Orthorhombic RbVCrO6 from first principles

This crystal was derived from RbVMnO6 (Imma; itself made from CsW2O6 by substitution) by replacing Mn by Cr.

How was it computed?
LDA: plane-wave DFT (VASP), gave the structure
HSEsol: hybrid DFT (our DFT code), at the LDA geometry
PET-OMat-S: machine-learned potential, relaxed for itself
r2SCAN: meta-GGA DFT (our DFT code), at the LDA geometry

Computing times, on virtual CPUs of a shared Intel Xeon (Granite Rapids) server
Method | k-points | One run
LDA (VASP) | 7×7×7 | not given
r2SCAN (our DFT code) | 7×7×7 | 3.7 min on 1 CPU
HSEsol (our DFT code) | 4×4×4 | 2.3 min on 8 CPUs
PET-OMat-S | n/a | under 1 s on 1 CPU
One run is the wall time to compute the 18-atom cell from scratch, at fixed geometry with those k-points, plus any analysis of its bands, orbitals and charges, which differs between methods.

A machine-learned potential finds that this structure, once disturbed, distorts and gains at least 141 meV per atom. The properties listed below are for a state with no moment on Cr.

Where are the atoms?
The crystal is orthorhombic, Imma (No. 74), with a = 6.798 Å, b = 6.890 Å, c = 9.694 Å. Its sites are O 16j (0.187, 0.068, 0.627), 4e (0, 3/4, 0.192), 4e (0, 1/4, 0.438); V 4b (0, 0, 1/2); Cr 4d (1/4, 1/4, 3/4); Rb 4e (0, 1/4, 0.128). V has 6 O at 1.82 to 1.83 Å; Cr has 6 O at 1.78 to 1.79 Å.

What does the calculation predict?
Property | Method and value
Band gap (eV) | LDA gives 0.68, HSEsol gives 1.53, r2SCAN gives 0.85
Formation energy (eV/atom) | LDA gives −2.235
Volume per atom (Å³) | LDA gives 12.61, PET-OMat-S gives 13.50
Bulk modulus (GPa) | PET-OMat-S gives 117
Harmonic-mean electron mass (m_e) | LDA gives 0.498, r2SCAN gives 0.499
Harmonic-mean hole mass (m_e) | LDA gives 0.87

In LDA the gap is indirect; the valence edge is mainly O p.

What is known of its stability?
At 0 K, PET-OMat-S finds it unstable, with imaginary vibration at the zone centre (down to 488i cm⁻¹).